Relaxed structures: PbSnSe2

In PbSnSe2, every Sn atom was replaced by Ge or Cd. Each began in the structure of PbSnSe2, and the atoms and the lattice relaxed within its symmetry.

PbSnSe2 (P4/nmm), relaxed in r2SCAN (our DFT code):
{"group": "P4/nmm", "origin": 2, "cell": {"a": 4.31, "c": 12.273}, "sites": [["Pb", "2c", 0.25, 0.25, 0.1224], ["Se", "2c", 0.25, 0.25, 0.3831], ["Se", "2c", 0.25, 0.25, 0.8755], ["Sn", "2c", 0.25, 0.25, 0.6187]]}

PbSnSe2 (P4/nmm), relaxed in GAM (VASP):
{"group": "P4/nmm", "origin": 2, "cell": {"a": 4.486, "c": 13.035}, "sites": [["Pb", "2c", 0.25, 0.25, 0.1125], ["Se", "2c", 0.25, 0.25, 0.3918], ["Se", "2c", 0.25, 0.25, 0.8853], ["Sn", "2c", 0.25, 0.25, 0.6076]]}

PbSnSe2 (P4/nmm), relaxed in r2SCAN+rVV10 (VASP):
{"group": "P4/nmm", "origin": 2, "cell": {"a": 4.278, "c": 12.15}, "sites": [["Pb", "2c", 0.25, 0.25, 0.1246], ["Se", "2c", 0.25, 0.25, 0.381], ["Se", "2c", 0.25, 0.25, 0.8734], ["Sn", "2c", 0.25, 0.25, 0.6219]]}

PbSnSe2 (P4/nmm), relaxed in HSE06 (our DFT code):
{"group": "P4/nmm", "origin": 2, "cell": {"a": 4.314, "c": 12.221}, "sites": [["Pb", "2c", 0.25, 0.25, 0.1229], ["Se", "2c", 0.25, 0.25, 0.382], ["Se", "2c", 0.25, 0.25, 0.8744], ["Sn", "2c", 0.25, 0.25, 0.6195]]}

PbSnSe2 (P4/nmm), relaxed in HSEsol (our DFT code):
{"group": "P4/nmm", "origin": 2, "cell": {"a": 4.261, "c": 12.055}, "sites": [["Pb", "2c", 0.25, 0.25, 0.125], ["Se", "2c", 0.25, 0.25, 0.3796], ["Se", "2c", 0.25, 0.25, 0.8721], ["Sn", "2c", 0.25, 0.25, 0.6223]]}

PbGeSe2 (P4/nmm), unstable to distortion according to a learned potential, relaxed in r2SCAN (our DFT code) (doubtful):
{"group": "P4/nmm", "origin": 2, "cell": {"a": 4.218, "c": 12.102}, "sites": [["Ge", "2c", 0.25, 0.25, 0.6026], ["Pb", "2c", 0.25, 0.25, 0.1189], ["Se", "2c", 0.25, 0.25, 0.3922], ["Se", "2c", 0.25, 0.25, 0.8734]]}

PbGeSe2 (P4/nmm), unstable to distortion according to a learned potential, relaxed in PBEsol (our DFT code):
{"group": "P4/nmm", "origin": 2, "cell": {"a": 4.139, "c": 11.737}, "sites": [["Ge", "2c", 0.25, 0.25, 0.6154], ["Pb", "2c", 0.25, 0.25, 0.1262], ["Se", "2c", 0.25, 0.25, 0.3847], ["Se", "2c", 0.25, 0.25, 0.8569]]}

PbGeSe2 (P4/nmm), unstable to distortion according to a learned potential, relaxed in GAM (VASP):
{"group": "P4/nmm", "origin": 2, "cell": {"a": 4.402, "c": 12.936}, "sites": [["Ge", "2c", 0.25, 0.25, 0.591], ["Pb", "2c", 0.25, 0.25, 0.112], ["Se", "2c", 0.25, 0.25, 0.3982], ["Se", "2c", 0.25, 0.25, 0.8841]]}

PbGeSe2 (P4/nmm), unstable to distortion according to a learned potential, relaxed in r2SCAN+rVV10 (VASP):
{"group": "P4/nmm", "origin": 2, "cell": {"a": 4.181, "c": 11.842}, "sites": [["Ge", "2c", 0.25, 0.25, 0.6102], ["Pb", "2c", 0.25, 0.25, 0.1234], ["Se", "2c", 0.25, 0.25, 0.3882], ["Se", "2c", 0.25, 0.25, 0.8655]]}

PbGeSe2 (P4/nmm), unstable to distortion according to a learned potential, relaxed in HSE06 (our DFT code):
{"group": "P4/nmm", "origin": 2, "cell": {"a": 4.217, "c": 12.071}, "sites": [["Ge", "2c", 0.25, 0.25, 0.6029], ["Pb", "2c", 0.25, 0.25, 0.1184], ["Se", "2c", 0.25, 0.25, 0.3924], ["Se", "2c", 0.25, 0.25, 0.8732]]}

PbGeSe2 (P4/nmm), unstable to distortion according to a learned potential, relaxed in HSEsol (our DFT code):
{"group": "P4/nmm", "origin": 2, "cell": {"a": 4.153, "c": 11.723}, "sites": [["Ge", "2c", 0.25, 0.25, 0.6111], ["Pb", "2c", 0.25, 0.25, 0.1238], ["Se", "2c", 0.25, 0.25, 0.3882], ["Se", "2c", 0.25, 0.25, 0.864]]}

PbCdSe2 (P4/nmm), unstable to distortion according to a learned potential, relaxed in PBEsol (our DFT code):
{"group": "P4/nmm", "origin": 2, "cell": {"a": 4.208, "c": 11.538}, "sites": [["Cd", "2c", 0.25, 0.25, 0.6202], ["Pb", "2c", 0.25, 0.25, 0.132], ["Se", "2c", 0.25, 0.25, 0.3865], ["Se", "2c", 0.25, 0.25, 0.8586]]}

PbCdSe2 (P4/nmm), unstable to distortion according to a learned potential, relaxed in GAM (VASP):
{"group": "P4/nmm", "origin": 2, "cell": {"a": 4.426, "c": 12.057}, "sites": [["Cd", "2c", 0.25, 0.25, 0.6195], ["Pb", "2c", 0.25, 0.25, 0.138], ["Se", "2c", 0.25, 0.25, 0.3871], ["Se", "2c", 0.25, 0.25, 0.8552]]}

PbCdSe2 (P4/nmm), unstable to distortion according to a learned potential, relaxed in r2SCAN+rVV10 (VASP):
{"group": "P4/nmm", "origin": 2, "cell": {"a": 4.231, "c": 11.608}, "sites": [["Cd", "2c", 0.25, 0.25, 0.62], ["Pb", "2c", 0.25, 0.25, 0.1322], ["Se", "2c", 0.25, 0.25, 0.3858], ["Se", "2c", 0.25, 0.25, 0.8587]]}

PbCdSe2 (P4/nmm), unstable to distortion according to a learned potential, relaxed in HSE06 (our DFT code):
{"group": "P4/nmm", "origin": 2, "cell": {"a": 4.261, "c": 11.661}, "sites": [["Cd", "2c", 0.25, 0.25, 0.6198], ["Pb", "2c", 0.25, 0.25, 0.1353], ["Se", "2c", 0.25, 0.25, 0.3869], ["Se", "2c", 0.25, 0.25, 0.8564]]}

PbCdSe2 (P4/nmm), unstable to distortion according to a learned potential, relaxed in HSEsol (our DFT code):
{"group": "P4/nmm", "origin": 2, "cell": {"a": 4.205, "c": 11.522}, "sites": [["Cd", "2c", 0.25, 0.25, 0.6201], ["Pb", "2c", 0.25, 0.25, 0.1339], ["Se", "2c", 0.25, 0.25, 0.3868], ["Se", "2c", 0.25, 0.25, 0.8574]]}

PbGeSe2 (P4/nmm), held on the lattice of PbSnSe2, relaxed in r2SCAN (our DFT code):
{"group": "P4/nmm", "origin": 2, "cell": {"a": 4.31, "c": 12.272}, "sites": [["Ge", "2c", 0.25, 0.25, 0.598], ["Pb", "2c", 0.25, 0.25, 0.1155], ["Se", "2c", 0.25, 0.25, 0.3945], ["Se", "2c", 0.25, 0.25, 0.8789]]}

PbGeSe2 (P4/nmm), held on the lattice of PbSnSe2, relaxed in PBEsol (our DFT code):
{"group": "P4/nmm", "origin": 2, "cell": {"a": 4.251, "c": 12.075}, "sites": [["Ge", "2c", 0.25, 0.25, 0.604], ["Pb", "2c", 0.25, 0.25, 0.1184], ["Se", "2c", 0.25, 0.25, 0.3908], ["Se", "2c", 0.25, 0.25, 0.8711]]}

PbGeSe2 (P4/nmm), held on the lattice of PbSnSe2, relaxed in GAM (VASP):
{"group": "P4/nmm", "origin": 2, "cell": {"a": 4.485, "c": 13.037}, "sites": [["Ge", "2c", 0.25, 0.25, 0.5887], ["Pb", "2c", 0.25, 0.25, 0.1097], ["Se", "2c", 0.25, 0.25, 0.3994], ["Se", "2c", 0.25, 0.25, 0.8864]]}

PbGeSe2 (P4/nmm), held on the lattice of PbSnSe2, relaxed in r2SCAN+rVV10 (VASP):
{"group": "P4/nmm", "origin": 2, "cell": {"a": 4.279, "c": 12.147}, "sites": [["Ge", "2c", 0.25, 0.25, 0.6014], ["Pb", "2c", 0.25, 0.25, 0.118], ["Se", "2c", 0.25, 0.25, 0.3924], ["Se", "2c", 0.25, 0.25, 0.8752]]}

PbGeSe2 (P4/nmm), held on the lattice of PbSnSe2, relaxed in HSE06 (our DFT code):
{"group": "P4/nmm", "origin": 2, "cell": {"a": 4.315, "c": 12.234}, "sites": [["Ge", "2c", 0.25, 0.25, 0.5983], ["Pb", "2c", 0.25, 0.25, 0.1149], ["Se", "2c", 0.25, 0.25, 0.3948], ["Se", "2c", 0.25, 0.25, 0.879]]}

PbGeSe2 (P4/nmm), held on the lattice of PbSnSe2, relaxed in HSEsol (our DFT code):
{"group": "P4/nmm", "origin": 2, "cell": {"a": 4.261, "c": 12.053}, "sites": [["Ge", "2c", 0.25, 0.25, 0.6014], ["Pb", "2c", 0.25, 0.25, 0.1172], ["Se", "2c", 0.25, 0.25, 0.3931], ["Se", "2c", 0.25, 0.25, 0.8756]]}
